Relaxed structures: BiSbSe3

Hydrostatic pressure was applied to BiSbSe3. The atoms and the lattice relaxed at each pressure.

BiSbSe3 (R3m), unstable to distortion according to a learned potential, relaxed in vdW-DF-cx (SIESTA):
{"group": "R3m", "cell": {"a": 4.133, "c": 27.054}, "sites": [["Bi", "3a", 0, 0, 0.602], ["Sb", "3a", 0, 0, 0.1852], ["Se", "3a", 0, 0, 0.3983], ["Se", "3a", 0, 0, 0.7913], ["Se", "3a", 0, 0, 0.9982]]}

BiSbSe3 (R3m), at 2 GPa, relaxed in r2SCAN (VASP):
{"group": "R3m", "cell": {"a": 4.06, "c": 27.223}, "sites": [["Bi", "3a", 0, 0, 0.6016], ["Sb", "3a", 0, 0, 0.1837], ["Se", "3a", 0, 0, 0.4023], ["Se", "3a", 0, 0, 0.7923], ["Se", "3a", 0, 0, 0.9951]]}

BiSbSe3 (R3m), at 2 GPa, relaxed in PBEsol (VASP):
{"group": "R3m", "cell": {"a": 4.012, "c": 26.737}, "sites": [["Bi", "3a", 0, 0, 0.3979], ["Sb", "3a", 0, 0, 0.8157], ["Se", "3a", 0, 0, 0.0009], ["Se", "3a", 0, 0, 0.2093], ["Se", "3a", 0, 0, 0.6012]]}

BiSbSe3 (R3m), at 2 GPa, relaxed in vdW-DF-cx (SIESTA):
{"group": "R3m", "cell": {"a": 4.087, "c": 26.805}, "sites": [["Bi", "3a", 0, 0, 0.6014], ["Sb", "3a", 0, 0, 0.1858], ["Se", "3a", 0, 0, 0.3979], ["Se", "3a", 0, 0, 0.7911], ["Se", "3a", 0, 0, 0.9989]]}

BiSbSe3 (R3m), at 4 GPa, relaxed in r2SCAN (VASP):
{"group": "R3m", "cell": {"a": 4.024, "c": 26.834}, "sites": [["Bi", "3a", 0, 0, 0.3985], ["Sb", "3a", 0, 0, 0.8158], ["Se", "3a", 0, 0, 0.0034], ["Se", "3a", 0, 0, 0.2082], ["Se", "3a", 0, 0, 0.5991]]}

BiSbSe3 (R3m), at 4 GPa, relaxed in PBEsol (VASP):
{"group": "R3m", "cell": {"a": 3.971, "c": 26.554}, "sites": [["Bi", "3a", 0, 0, 0.6017], ["Sb", "3a", 0, 0, 0.1848], ["Se", "3a", 0, 0, 0.3983], ["Se", "3a", 0, 0, 0.7904], ["Se", "3a", 0, 0, 0.9997]]}

BiSbSe3 (R3m), at 4 GPa, relaxed in vdW-DF-cx (SIESTA):
{"group": "R3m", "cell": {"a": 4.046, "c": 26.595}, "sites": [["Bi", "3a", 0, 0, 0.6009], ["Sb", "3a", 0, 0, 0.1863], ["Se", "3a", 0, 0, 0.3976], ["Se", "3a", 0, 0, 0.7908], ["Se", "3a", 0, 0, 0.9994]]}

BiSbSe3 (R3m), at 8 GPa, relaxed in vdW-DF-cx (SIESTA):
{"group": "R3m", "cell": {"a": 3.969, "c": 26.373}, "sites": [["Bi", "3a", 0, 0, 0.3998], ["Sb", "3a", 0, 0, 0.813], ["Se", "3a", 0, 0, 0.2095], ["Se", "3a", 0, 0, 0.6029], ["Se", "3a", 0, 0, 0.9998]]}
